Magnetic moments of Cu3FeNi2O6 (C2/m)

The starting structure is that of Cu3V2NiO6 (C2), with Ni replaced by Fe, and V replaced by Ni.

VASP relaxed the atoms and the lattice in PBE+U, with PBE PAW potentials (O, Fe_pv, Ni_pv, Cu), a 520 eV cutoff, Gaussian smearing of 0.05 eV, U = 5.3 eV on Fe d, U = 6.2 eV on Ni d and 5×5×4 k-points along the computed cell's own vectors. r2SCAN was run once at that geometry, with no U, from the same starting spins. The spins are collinear and spin–orbit coupling is left out, so no moment has an orbital part. An atom's moment is the part within a sphere round it, so the atoms' moments needn't add up to the cell's. In a test, such moments on V to Ni lay typically 0.2 to 0.4 μB from measured ordered moments. In a test, a search of spin orders like the one below ended with antiparallel spins for three in four known antiferromagnets, and with parallel ones for seven in eight ferromagnets.

Computing times, on virtual CPUs of a shared server
Method | k-points | Work | Runs | Total CPU time
PBE+U (VASP) | 5×5×4 | 1 cell of 12 atoms, relaxed | 14 | 11 h
r2SCAN (VASP) | 5×5×4 | 1 cell of 12 atoms, fixed geometry | 1 | 23 min
A total includes any relaxation, mostly from another method's geometry, and further runs for band edges, spin states, other properties or references, whose cells and meshes can differ.

In a metal, r2SCAN tends to overstate moments. The PBE+U formation energy is against the pure elements, each relaxed by the same method but with no U on Fe or Ni. It includes the fitted corrections of Wang et al. (2021) that the Materials Project uses: −0.687 eV for each O, −2.256 eV for each Fe and −2.541 eV for each Ni. In a test on known compounds, such values lay typically 0.05 eV per atom from measured enthalpies, and over 0.18 in one case of ten. It doesn't show whether the crystal is stable against other compounds.

The crystal is monoclinic, C2/m (No. 12), with a = 5.252 Å, b = 9.090 Å, c = 5.976 Å, β = 107.1°. These and the sites are of the conventional cell, and the computed one has 12 atoms.

Element | Site | Position | Spin moment in PBE+U (μB) | Spin moment in r2SCAN (μB)
O | 4i | 0.1104, 0, 0.8159 | 0.00 | 0.08
O | 8j | 0.3976, 0.1641, 0.1840 | 0.00 | 0.08
Fe | 2b | 0, 1/2, 0 | 4.21 | 3.96
Ni | 4g | 0, 0.1667, 0 | 1.68 | 1.39
Cu | 2c | 0, 0, 1/2 | −0.23 | −0.15
Cu | 4h | 0, 0.3359, 1/2 | −0.23 | −0.15

Net spin moment of the 12-atom cell: PBE+U gives 7.00 μB, r2SCAN gives 7.00 μB
Formation energy: PBE+U gives −1.115 eV/atom
Volume: PBE+U gives 11.36 Å³ per atom

In PBE+U the state given has parallel spins, and no gap or one of under 0.1 eV. Its spins started with sizes of 5 μB on Fe, 1 μB on Ni and 1 μB on Cu. The crystal was first relaxed from a start with parallel spins, and two other patterns of signs were then tried at that geometry. The first state is the one given. The nearest other had antiparallel spins that cancel, and lay 23 meV per atom of Fe or Ni above it. An order that wasn't tried may lie lower. The relaxation kept the symmetry of the atoms and their starting spins. Any distortions of under 0.02 Å were then averaged out. The crystal started in the space group C2 and ended in C2/m.